Relaxed structures: CdHgSSe

One point defect at a time was put into CdHgSSe: Se vacancy (site 2 of 3); Hg vacancy (next to 3 S and 1 Se). The perfect cell has 36 atoms. Its lattice was held, and the atoms relaxed.

CdHgSSe (P3m1), relaxed in r2SCAN+D4:
{"group": "P3m1", "cell": {"a": 4.249, "c": 20.811}, "sites": [["Cd", "1a", 0, 0, 0.5023], ["Cd", "1a", 0, 0, 0.833], ["Cd", "1b", "1/3", "2/3", 0.6608], ["Hg", "1a", 0, 0, 0.1685], ["Hg", "1b", "1/3", "2/3", 0.3436], ["Hg", "1b", "1/3", "2/3", 0.9931], ["S", "1a", 0, 0, 0.6247], ["S", "1a", 0, 0, 0.9552], ["S", "1b", "1/3", "2/3", 0.4666], ["Se", "1a", 0, 0, 0.2963], ["Se", "1b", "1/3", "2/3", 0.1216], ["Se", "1b", "1/3", "2/3", 0.7883]]}

A neutral Se vacancy (site 2 of 3) in CdHgSSe (P3m1), 36-atom cell, relaxed in r2SCAN:
{"group": "P31m", "cell": {"a": 7.389, "c": 20.888}, "sites": [["Cd", "1a", 0, 0, 0.6609], ["Cd", "2b", "1/3", "2/3", 0.6608], ["Cd", "3c", 0, 0.3369, 0.8355], ["Cd", "3c", 0, 0.3394, 0.5004], ["Hg", "1a", 0, 0, 0.3494], ["Hg", "1a", 0, 0, 0.9706], ["Hg", "2b", "1/3", "2/3", 0.0095], ["Hg", "2b", "1/3", "2/3", 0.3346], ["Hg", "3c", 0, 0.2399, 0.1618], ["S", "1a", 0, 0, 0.4704], ["S", "2b", "1/3", "2/3", 0.4613], ["S", "3c", 0, 0.334, 0.6242], ["S", "3c", 0, 0.3386, 0.9591], ["Se", "1a", 0, 0, 0.791], ["Se", "2b", "1/3", "2/3", 0.1336], ["Se", "2b", "1/3", "2/3", 0.7894], ["Se", "3c", 0, 0.3229, 0.2922]]}

A neutral Se vacancy (site 2 of 3) in CdHgSSe (P3m1), 36-atom cell, relaxed in PBEsol:
{"group": "P31m", "cell": {"a": 7.323, "c": 20.72}, "sites": [["Cd", "1a", 0, 0, 0.6609], ["Cd", "2b", "1/3", "2/3", 0.6609], ["Cd", "3c", 0, 0.3367, 0.8359], ["Cd", "3c", 0, 0.3391, 0.5005], ["Hg", "1a", 0, 0, 0.349], ["Hg", "1a", 0, 0, 0.9705], ["Hg", "2b", "1/3", "2/3", 0.0092], ["Hg", "2b", "1/3", "2/3", 0.3349], ["Hg", "3c", 0, 0.2406, 0.1617], ["S", "1a", 0, 0, 0.4701], ["S", "2b", "1/3", "2/3", 0.461], ["S", "3c", 0, 0.3341, 0.6242], ["S", "3c", 0, 0.3393, 0.9594], ["Se", "1a", 0, 0, 0.7909], ["Se", "2b", "1/3", "2/3", 0.1339], ["Se", "2b", "1/3", "2/3", 0.7894], ["Se", "3c", 0, 0.323, 0.2919]]}

A neutral Se vacancy (site 2 of 3) in CdHgSSe (P3m1), 36-atom cell, relaxed in r2SCAN+D4:
{"group": "P31m", "cell": {"a": 7.359, "c": 20.811}, "sites": [["Cd", "1a", 0, 0, 0.3392], ["Cd", "2b", "1/3", "2/3", 0.3391], ["Cd", "3c", 0, 0.66, 0.4998], ["Cd", "3c", 0, 0.6634, 0.1641], ["Hg", "1a", 0, 0, 0.0281], ["Hg", "1a", 0, 0, 0.6502], ["Hg", "2b", "1/3", "2/3", 0.6661], ["Hg", "2b", "1/3", "2/3", 0.99], ["Hg", "3c", 0, 0.761, 0.839], ["S", "1a", 0, 0, 0.5293], ["S", "2b", "1/3", "2/3", 0.5393], ["S", "3c", 0, 0.661, 0.0403], ["S", "3c", 0, 0.6658, 0.3759], ["Se", "1a", 0, 0, 0.209], ["Se", "2b", "1/3", "2/3", 0.2104], ["Se", "2b", "1/3", "2/3", 0.8658], ["Se", "3c", 0, 0.6778, 0.7084]]}

A neutral Hg vacancy (next to 3 S and 1 Se) in CdHgSSe (P3m1), 36-atom cell, relaxed in r2SCAN:
{"group": "P31m", "cell": {"a": 7.389, "c": 20.888}, "sites": [["Cd", "1a", 0, 0, 0.6638], ["Cd", "2b", "1/3", "2/3", 0.6645], ["Cd", "3c", 0, 0.3318, 0.8402], ["Cd", "3c", 0, 0.3347, 0.5034], ["Hg", "1a", 0, 0, 0.3442], ["Hg", "2b", "1/3", "2/3", 0.3415], ["Hg", "2b", "1/3", "2/3", 0.9819], ["Hg", "3c", 0, 0.3204, 0.163], ["S", "1a", 0, 0, 0.4667], ["S", "2b", "1/3", "2/3", 0.4649], ["S", "3c", 0, 0.3289, 0.961], ["S", "3c", 0, 0.3338, 0.6257], ["Se", "1a", 0, 0, 0.1107], ["Se", "1a", 0, 0, 0.7911], ["Se", "2b", "1/3", "2/3", 0.1216], ["Se", "2b", "1/3", "2/3", 0.7919], ["Se", "3c", 0, 0.3314, 0.2935]]}

A neutral Hg vacancy (next to 3 S and 1 Se) in CdHgSSe (P3m1), 36-atom cell, relaxed in PBEsol:
{"group": "P31m", "cell": {"a": 7.323, "c": 20.72}, "sites": [["Cd", "1a", 0, 0, 0.6642], ["Cd", "2b", "1/3", "2/3", 0.6648], ["Cd", "3c", 0, 0.3322, 0.8411], ["Cd", "3c", 0, 0.3346, 0.5035], ["Hg", "1a", 0, 0, 0.3438], ["Hg", "2b", "1/3", "2/3", 0.3412], ["Hg", "2b", "1/3", "2/3", 0.9829], ["Hg", "3c", 0, 0.3193, 0.1625], ["S", "1a", 0, 0, 0.4662], ["S", "2b", "1/3", "2/3", 0.4644], ["S", "3c", 0, 0.327, 0.9618], ["S", "3c", 0, 0.3338, 0.6258], ["Se", "1a", 0, 0, 0.1083], ["Se", "1a", 0, 0, 0.7917], ["Se", "2b", "1/3", "2/3", 0.1208], ["Se", "2b", "1/3", "2/3", 0.7923], ["Se", "3c", 0, 0.3313, 0.2926]]}

A neutral Hg vacancy (next to 3 S and 1 Se) in CdHgSSe (P3m1), 36-atom cell, relaxed in r2SCAN+D4:
{"group": "P31m", "cell": {"a": 7.359, "c": 20.811}, "sites": [["Cd", "1a", 0, 0, 0.3363], ["Cd", "2b", "1/3", "2/3", 0.3349], ["Cd", "3c", 0, 0.6647, 0.4966], ["Cd", "3c", 0, 0.6689, 0.1589], ["Hg", "1a", 0, 0, 0.6554], ["Hg", "2b", "1/3", "2/3", 0.0174], ["Hg", "2b", "1/3", "2/3", 0.6592], ["Hg", "3c", 0, 0.682, 0.8377], ["S", "1a", 0, 0, 0.5332], ["S", "2b", "1/3", "2/3", 0.5357], ["S", "3c", 0, 0.6658, 0.3742], ["S", "3c", 0, 0.6743, 0.038], ["Se", "1a", 0, 0, 0.2089], ["Se", "1a", 0, 0, 0.8923], ["Se", "2b", "1/3", "2/3", 0.2075], ["Se", "2b", "1/3", "2/3", 0.8785], ["Se", "3c", 0, 0.6694, 0.7073]]}
